Ca3SnF2 (Cmcm)

The starting structure is a calculated one from the Alexandria database (agm005731079).

How was it computed?
We optimised the atoms and lattice with plane-wave r2SCAN in our DFT code, keeping the symmetry. We then ran the hybrid HSE06 (VASP) and the hybrid PBE0+SOC (our DFT code) on the result. For comparison we relaxed it with PBEsol (our DFT code).

Computing times, on virtual CPUs of a shared AMD EPYC server
Method | k-points | One run
r2SCAN (our DFT code) | 4×4×5 | 54 s on 1 CPU
PBEsol (our DFT code) | 4×4×5 | 29 s on 1 CPU
r2SCAN+D3(BJ) (our DFT code) | 4×4×5 | 36 s on 1 CPU
HSE06 (VASP) | 2×2×3 | not given
PBE0+SOC (our DFT code) | 2×2×3 | 3.1 min on 2 CPUs
One run is the wall time to compute the 12-atom cell from scratch, at fixed geometry with those k-points, plus any analysis of its bands, orbitals and charges, which differs between methods.

PBE0 is a global hybrid on PBE. PBE0 typically makes a semiconductor's gap 0.5 eV too wide.

Where are the atoms?
The crystal is orthorhombic (Cmcm). Its primitive cell in POSCAR format:
Ca3SnF2
1.0
-7.3382 0.014 0
1.8359 -7.1049 0
0 0 5.2632
F Ca Sn
4 6 2
Direct
0.1529 0.1529 0.5
0.8471 0.8471 0.5
0.8471 0.8471 0
0.1529 0.1529 0
0.8886 0.1114 0.75
0.1114 0.8886 0.25
0.8146 0.5878 0.75
0.1854 0.4122 0.25
0.5878 0.8146 0.25
0.4122 0.1854 0.75
0.3042 0.6958 0.75
0.6958 0.3042 0.25

What does the calculation predict?
Property | Method and value
Band gap (eV) | r2SCAN gives 1.27, HSE06 gives 1.48, PBEsol gives 1.01, PBE0+SOC gives 2.04
Formation energy (eV/atom) | r2SCAN gives −2.498, PBEsol gives −2.311
Volume per atom (Å³) | r2SCAN gives 22.86, PBEsol gives 22.33
Bulk modulus (GPa) | PBEsol gives 45
Shear modulus (GPa) | PBEsol gives 27
Debye temperature from elasticity (K) | PBEsol gives 330
Highest TO phonon at Γ (cm⁻¹) | r2SCAN gives 407, PBEsol gives 399

In r2SCAN the valence edge is mainly Sn p. TASK in the program GPAW has no result, as it didn't converge within the allowed steps.

What is known of its stability?
At 0 K, r2SCAN finds no imaginary vibration at the zone centre.